Monoclinic C8N4H24BrCl from first principles

This crystal was derived from C4N2H12Br (P21/c) by replacing 50% of the Br by Cl in an ordered pattern.

How was it computed?
The geometry is from r2SCAN (our DFT code, 500 eV cutoff) under symmetry constraints. Single-point runs followed with the hybrid HSE06 (VASP).

Computing times, on virtual CPUs of a shared AMD EPYC server
Method | k-points | One run
r2SCAN (our DFT code) | 4×2×2 | 2.2 min on 2 CPUs
GLLB-SC (GPAW) | 4×2×2 | not given
revM11 (VASP) | 2×1×1 | not given
HSE06 (VASP) | 2×1×1 | not given
One run is the wall time to compute the 76-atom cell from scratch, at fixed geometry with those k-points, plus any analysis of its bands, orbitals and charges, which differs between methods.

The formation energy's elemental references include the Br2 molecule and diamond-cubic C.

Where are the atoms?
The crystal is monoclinic (P21). Its primitive cell in POSCAR format:
C8N4H24BrCl
1.0
5.9223 0 0.0155
0 12.4647 0
-1.6418 0 9.1552
H C N Cl Br
48 16 8 2 2
Direct
0.9476 0.7996 0.0975
0.0524 0.2996 0.4025
0.0481 0.2068 0.9138
0.9519 0.7068 0.5862
0.9606 0.7258 0.9459
0.0394 0.2258 0.5541
0.0444 0.2798 0.0674
0.9556 0.7798 0.4326
0.738 0.8132 0.947
0.262 0.3132 0.553
0.2586 0.1876 0.0591
0.7414 0.6876 0.4409
0.6726 0.5301 0.3094
0.3274 0.0301 0.1906
0.327 0.4653 0.6877
0.673 0.9653 0.8123
0.6502 0.6191 0.9741
0.3498 0.1191 0.5259
0.3615 0.3816 0.0363
0.6385 0.8816 0.4637
0.8471 0.62 0.1394
0.1529 0.12 0.3606
0.1596 0.3849 0.8735
0.8404 0.8849 0.6265
0.3227 0.4608 0.3701
0.6773 0.9608 0.1299
0.6804 0.5351 0.6308
0.3196 0.0351 0.8692
0.3057 0.5778 0.4725
0.6943 0.0778 0.0275
0.7002 0.4179 0.529
0.2998 0.9179 0.971
0.4094 0.7537 0.0592
0.5906 0.2537 0.4408
0.5894 0.2451 0.9446
0.4106 0.7451 0.5554
0.6062 0.7766 0.2194
0.3938 0.2766 0.2806
0.3856 0.2252 0.7864
0.6144 0.7252 0.7136
0.3394 0.5682 0.1399
0.6606 0.0682 0.3601
0.6555 0.4331 0.8621
0.3445 0.9331 0.6379
0.2731 0.6702 0.2573
0.7269 0.1702 0.2427
0.7297 0.3291 0.7506
0.2703 0.8291 0.7494
0.7237 0.669 0.0668
0.2763 0.169 0.4332
0.2812 0.3335 0.9434
0.7188 0.8335 0.5566
0.4267 0.5225 0.4348
0.5733 0.0225 0.0652
0.5779 0.4729 0.5661
0.4221 0.9729 0.9339
0.5366 0.7143 0.1414
0.4634 0.2143 0.3586
0.4617 0.2863 0.8646
0.5383 0.7863 0.6354
0.4144 0.6302 0.2176
0.5856 0.1302 0.2824
0.5851 0.369 0.7865
0.4149 0.869 0.7135
0.8519 0.7578 0.0107
0.1481 0.2578 0.4893
0.1486 0.2464 0.0002
0.8514 0.7464 0.4998
0.5633 0.5833 0.3453
0.4367 0.0833 0.1547
0.4398 0.4123 0.6549
0.5602 0.9123 0.8451
0.8795 0.3789 0.2102
0.1205 0.8789 0.2898
0.1298 0.6168 0.7942
0.8702 0.1168 0.7058

What does the calculation predict?
Band gap (eV): r2SCAN gives 5.42, HSE06 gives 6.31
Formation energy (eV/atom): r2SCAN gives −0.296
Volume per atom (Å³): r2SCAN gives 8.90
Bulk modulus (GPa): r2SCAN gives 12

In r2SCAN the gap is direct; the valence edge is mainly Br p and N p. revM11 typically makes a semiconductor's gap 4.3 eV too wide. The hybrid revM11 in the program VASP disagrees on the band gap, giving 10.68 eV. The machine-learned potential MACE-MPA-0 disagrees on the volume per atom, giving 10.24 Å³.

What is known of its stability?
At 0 K, PBEsol in our DFT code finds no imaginary vibration at the zone centre.